Relaxed structures: Co2Ni2InSb

Films of Co2Ni2InSb with (11-20) faces were cut to different thicknesses. Each has the bulk's composition, and bare surfaces. Indices refer to the conventional cell of the ordered crystal (P-6m2). The in-plane lattice was held at the bulk's, and all atoms relaxed.

The (11-20) surface of Co2Ni2InSb (P-6m2), 4.2 Å film, spin-polarized, not the ground state, relaxed in PBEsol:
12
Lattice="5.1525 0 0 0 7.3435 0 0 0 15.1199" pbc="T T F"
In 2.576 6.732 5.93
Sb 0 3.06 6.031
Ni 2.576 3.06 6.58
Ni 0 6.732 6.555
Co 1.285 1.224 7.56
Co 3.868 1.224 7.56
Co 1.285 4.896 7.56
Co 3.868 4.896 7.56
Ni 2.576 6.732 8.54
Ni 0 3.06 8.565
Sb 0 6.731 9.089
In 2.576 3.06 9.19

The (11-20) surface of Co2Ni2InSb (P-6m2), 4.2 Å film, spin-polarized, not the ground state, relaxed in r2SCAN (doubtful):
12
Lattice="5.1923 0 0 0 7.4469 0 0 0 15.1199" pbc="T T F"
Sb 0 3.103 5.934
In 2.596 6.826 5.915
Ni 2.596 3.103 6.576
Ni 0 6.826 6.607
Co 1.276 1.241 7.56
Co 3.916 1.241 7.56
Co 1.276 4.965 7.56
Co 3.916 4.965 7.56
Ni 0 3.103 8.513
Ni 2.596 6.826 8.544
In 2.596 3.103 9.205
Sb 0 6.826 9.186

The (11-20) surface of Co2Ni2InSb (P-6m2), 6.4 Å film, spin-polarized, not the ground state, relaxed in PBEsol:
18
Lattice="5.1525 0 0 0 7.3435 0 0 0 17.2398" pbc="T T F"
Sb 0 3.405 6.154
In 2.576 6.294 6.171
Ni 2.576 3.717 6.445
Co 1.315 1.235 6.75
Co 3.837 1.235 6.75
Ni 0 5.876 6.673
Sb 0 0.073 8.62
In 2.576 2.543 8.62
Ni 0 2.773 8.62
Co 1.376 4.968 8.62
Co 3.777 4.968 8.62
Ni 2.576 7.243 8.62
Co 1.315 1.235 10.49
Co 3.837 1.235 10.49
Ni 0 5.876 10.566
Ni 2.576 3.717 10.795
Sb 0 3.405 11.086
In 2.576 6.294 11.069

The (11-20) surface of Co2Ni2InSb (P-6m2), 6.4 Å film, spin-polarized, not the ground state, relaxed in r2SCAN:
18
Lattice="5.1923 0 0 0 7.4469 0 0 0 17.2398" pbc="T T F"
Sb 0 3.5 6.124
In 2.596 6.439 6.082
Co 1.311 1.251 6.644
Co 3.881 1.251 6.644
Ni 2.596 3.916 6.615
Ni 0 5.967 6.715
Sb 0 0.14 8.62
In 2.596 2.403 8.62
Ni 0 2.76 8.62
Co 1.319 4.942 8.62
Co 3.873 4.942 8.62
Ni 2.596 7.188 8.62
Ni 0 5.967 10.524
Co 1.311 1.251 10.596
Co 3.881 1.251 10.596
Ni 2.596 3.916 10.624
Sb 0 3.5 11.115
In 2.596 6.439 11.157

The (11-20) surface of Co2Ni2InSb (P-6m2), 8.5 Å film, spin-polarized, not the ground state, relaxed in PBEsol:
24
Lattice="5.1525 0 0 0 7.3435 0 0 0 19.3597" pbc="T T F"
In 2.576 6.218 5.999
Sb 0 3.624 6.254
Ni 0 6.26 6.537
Ni 2.576 3.537 6.586
Co 1.304 1.257 6.716
Co 3.848 1.257 6.716
Ni 2.576 7.166 8.318
Co 1.294 4.884 8.364
Co 3.858 4.884 8.364
Ni 0 2.555 8.52
Sb 0 0.056 8.716
In 2.576 2.364 8.835
In 2.576 6.036 10.524
Sb 0 3.728 10.644
Ni 0 6.227 10.84
Co 1.294 1.212 10.996
Co 3.858 1.212 10.996
Ni 2.576 3.494 11.042
Co 1.304 4.929 12.643
Co 3.848 4.929 12.643
Ni 0 2.588 12.823
Ni 2.576 7.209 12.774
Sb 0 7.296 13.105
In 2.576 2.546 13.361

The (11-20) surface of Co2Ni2InSb (P-6m2), 8.5 Å film, spin-polarized, not the ground state, relaxed in r2SCAN (doubtful):
24
Lattice="5.1923 0 0 0 7.4469 0 0 0 19.3597" pbc="T T F"
Sb 0 3.575 5.846
In 2.596 6.336 5.782
Ni 0 6.421 6.539
Co 1.305 1.27 6.64
Co 3.887 1.27 6.64
Ni 2.596 3.49 6.588
Co 1.321 4.966 8.093
Co 3.872 4.966 8.093
Ni 2.596 7.177 8.199
Ni 0 2.805 8.263
Sb 0 0.111 8.799
In 2.596 2.294 8.891
In 2.596 6.017 10.468
Sb 0 3.835 10.561
Ni 0 6.529 11.097
Ni 2.596 3.453 11.16
Co 1.321 1.243 11.267
Co 3.872 1.243 11.267
Co 1.305 4.993 12.719
Co 3.887 4.993 12.719
Ni 0 2.697 12.82
Ni 2.596 7.214 12.771
Sb 0 7.298 13.514
In 2.596 2.612 13.577
